Relaxed structures: K4Li2AlGaP4

Biaxial strain was applied to K4Li2AlGaP4 in the (001) plane. Positive strain is tensile. Indices refer to the conventional cell of the ordered crystal (I222). The atoms and the rest of the lattice relaxed, so that the only stress is the imposed one.

K4Li2AlGaP4 (I222), -1.5% biaxial strain in the (001) plane, relaxed in HSE06 (VASP):
{"group": "I222", "cell": {"a": 6.035, "b": 6.037, "c": 14.971}, "sites": [["Al", "2d", 0, 0.5, 0], ["Ga", "2c", 0, 0, 0.5], ["K", "8k", 0.2468, 0.2707, 0.673], ["Li", "2a", 0, 0, 0], ["Li", "2b", 0, 0.5, 0.5], ["P", "8k", 0.2477, 0.2768, 0.911]]}

K4Li2AlGaP4 (I222), -1.5% biaxial strain in the (001) plane, relaxed in PBEsol (VASP):
{"group": "I222", "cell": {"a": 5.988, "b": 5.991, "c": 14.854}, "sites": [["Al", "2b", 0, 0.5, 0.5], ["Ga", "2c", 0, 0, 0.5], ["K", "8k", 0.2304, 0.2533, 0.8266], ["Li", "2a", 0, 0, 0], ["Li", "2d", 0, 0.5, 0], ["P", "8k", 0.2251, 0.2517, 0.5905]]}

K4Li2AlGaP4 (I222), -1.5% biaxial strain in the (001) plane, relaxed in r2SCAN (VASP):
{"group": "I222", "cell": {"a": 6.029, "b": 6.039, "c": 14.908}, "sites": [["Al", "2d", 0, 0.5, 0], ["Ga", "2c", 0, 0, 0.5], ["K", "8k", 0.2464, 0.2708, 0.6738], ["Li", "2a", 0, 0, 0], ["Li", "2b", 0, 0.5, 0.5], ["P", "8k", 0.2477, 0.2768, 0.9107]]}

K4Li2AlGaP4 (I222), -0.75% biaxial strain in the (001) plane, relaxed in HSE06 (VASP):
{"group": "I222", "cell": {"a": 6.081, "b": 6.083, "c": 14.873}, "sites": [["Al", "2d", 0, 0.5, 0], ["Ga", "2c", 0, 0, 0.5], ["K", "8k", 0.2467, 0.2708, 0.6729], ["Li", "2a", 0, 0, 0], ["Li", "2b", 0, 0.5, 0.5], ["P", "8k", 0.2477, 0.2777, 0.9111]]}

K4Li2AlGaP4 (I222), -0.75% biaxial strain in the (001) plane, relaxed in PBEsol (VASP):
{"group": "I222", "cell": {"a": 6.034, "b": 6.037, "c": 14.759}, "sites": [["Al", "2c", 0, 0, 0.5], ["Ga", "2b", 0, 0.5, 0.5], ["K", "8k", 0.2302, 0.2466, 0.1732], ["Li", "2a", 0, 0, 0], ["Li", "2d", 0, 0.5, 0], ["P", "8k", 0.2242, 0.2483, 0.4097]]}

K4Li2AlGaP4 (I222), -0.75% biaxial strain in the (001) plane, relaxed in r2SCAN (VASP):
{"group": "I222", "cell": {"a": 6.075, "b": 6.085, "c": 14.816}, "sites": [["Al", "2d", 0, 0.5, 0], ["Ga", "2c", 0, 0, 0.5], ["K", "8k", 0.2463, 0.2708, 0.6735], ["Li", "2a", 0, 0, 0], ["Li", "2b", 0, 0.5, 0.5], ["P", "8k", 0.2478, 0.2777, 0.9109]]}

K4Li2AlGaP4 (I222), +0.75% biaxial strain in the (001) plane, relaxed in HSE06 (VASP):
{"group": "I222", "cell": {"a": 6.173, "b": 6.175, "c": 14.687}, "sites": [["Al", "2d", 0, 0.5, 0], ["Ga", "2c", 0, 0, 0.5], ["K", "8k", 0.2464, 0.2708, 0.6725], ["Li", "2a", 0, 0, 0], ["Li", "2b", 0, 0.5, 0.5], ["P", "8k", 0.2478, 0.2795, 0.9116]]}

K4Li2AlGaP4 (I222), +0.75% biaxial strain in the (001) plane, relaxed in PBEsol (VASP):
{"group": "I222", "cell": {"a": 6.125, "b": 6.128, "c": 14.574}, "sites": [["Al", "2c", 0, 0, 0.5], ["Ga", "2b", 0, 0.5, 0.5], ["K", "8k", 0.2301, 0.2465, 0.1728], ["Li", "2a", 0, 0, 0], ["Li", "2d", 0, 0.5, 0], ["P", "8k", 0.2225, 0.2484, 0.4102]]}

K4Li2AlGaP4 (I222), +0.75% biaxial strain in the (001) plane, relaxed in r2SCAN (VASP):
{"group": "I222", "cell": {"a": 6.166, "b": 6.177, "c": 14.641}, "sites": [["Al", "2d", 0, 0.5, 0], ["Ga", "2c", 0, 0, 0.5], ["K", "8k", 0.2459, 0.2708, 0.673], ["Li", "2a", 0, 0, 0], ["Li", "2b", 0, 0.5, 0.5], ["P", "8k", 0.2478, 0.2793, 0.9114]]}

K4Li2AlGaP4 (I222), +1.5% biaxial strain in the (001) plane, relaxed in HSE06 (VASP):
{"group": "I222", "cell": {"a": 6.219, "b": 6.221, "c": 14.598}, "sites": [["Al", "2d", 0, 0.5, 0], ["Ga", "2c", 0, 0, 0.5], ["K", "8k", 0.2463, 0.2707, 0.6724], ["Li", "2a", 0, 0, 0], ["Li", "2b", 0, 0.5, 0.5], ["P", "8k", 0.2478, 0.2803, 0.9119]]}

K4Li2AlGaP4 (I222), +1.5% biaxial strain in the (001) plane, relaxed in PBEsol (VASP):
{"group": "I222", "cell": {"a": 6.17, "b": 6.174, "c": 14.487}, "sites": [["Al", "2c", 0, 0, 0.5], ["Ga", "2b", 0, 0.5, 0.5], ["K", "8k", 0.2302, 0.2465, 0.1726], ["Li", "2a", 0, 0, 0], ["Li", "2d", 0, 0.5, 0], ["P", "8k", 0.2217, 0.2484, 0.4106]]}

K4Li2AlGaP4 (I222), +1.5% biaxial strain in the (001) plane, relaxed in r2SCAN (VASP):
{"group": "I222", "cell": {"a": 6.212, "b": 6.223, "c": 14.561}, "sites": [["Al", "2d", 0, 0.5, 0], ["Ga", "2c", 0, 0, 0.5], ["K", "8k", 0.2458, 0.2706, 0.6728], ["Li", "2a", 0, 0, 0], ["Li", "2b", 0, 0.5, 0.5], ["P", "8k", 0.2479, 0.2801, 0.9118]]}

K4Li2AlGaP4 (I222), +1.5% biaxial strain in the (001) plane, other dimensions held, relaxed in HSE06 (VASP):
{"group": "I222", "cell": {"a": 6.219, "b": 6.221, "c": 14.78}, "sites": [["Al", "2d", 0, 0.5, 0], ["Ga", "2c", 0, 0, 0.5], ["K", "8k", 0.2463, 0.2701, 0.6716], ["Li", "2a", 0, 0, 0], ["Li", "2b", 0, 0.5, 0.5], ["P", "8k", 0.2478, 0.2806, 0.9125]]}

K4Li2AlGaP4 (I222), +1.5% biaxial strain in the (001) plane, other dimensions held, relaxed in PBEsol (VASP):
{"group": "I222", "cell": {"a": 6.17, "b": 6.174, "c": 14.665}, "sites": [["Al", "2c", 0, 0, 0.5], ["Ga", "2b", 0, 0.5, 0.5], ["K", "8k", 0.2309, 0.2461, 0.1719], ["Li", "2a", 0, 0, 0], ["Li", "2d", 0, 0.5, 0], ["P", "8k", 0.2214, 0.2484, 0.4111]]}

K4Li2AlGaP4 (I222), +1.5% biaxial strain in the (001) plane, other dimensions held, relaxed in r2SCAN (VASP):
{"group": "I222", "cell": {"a": 6.212, "b": 6.223, "c": 14.725}, "sites": [["Al", "2d", 0, 0.5, 0], ["Ga", "2c", 0, 0, 0.5], ["K", "8k", 0.2459, 0.2701, 0.6721], ["Li", "2a", 0, 0, 0], ["Li", "2b", 0, 0.5, 0.5], ["P", "8k", 0.2479, 0.2804, 0.9123]]}
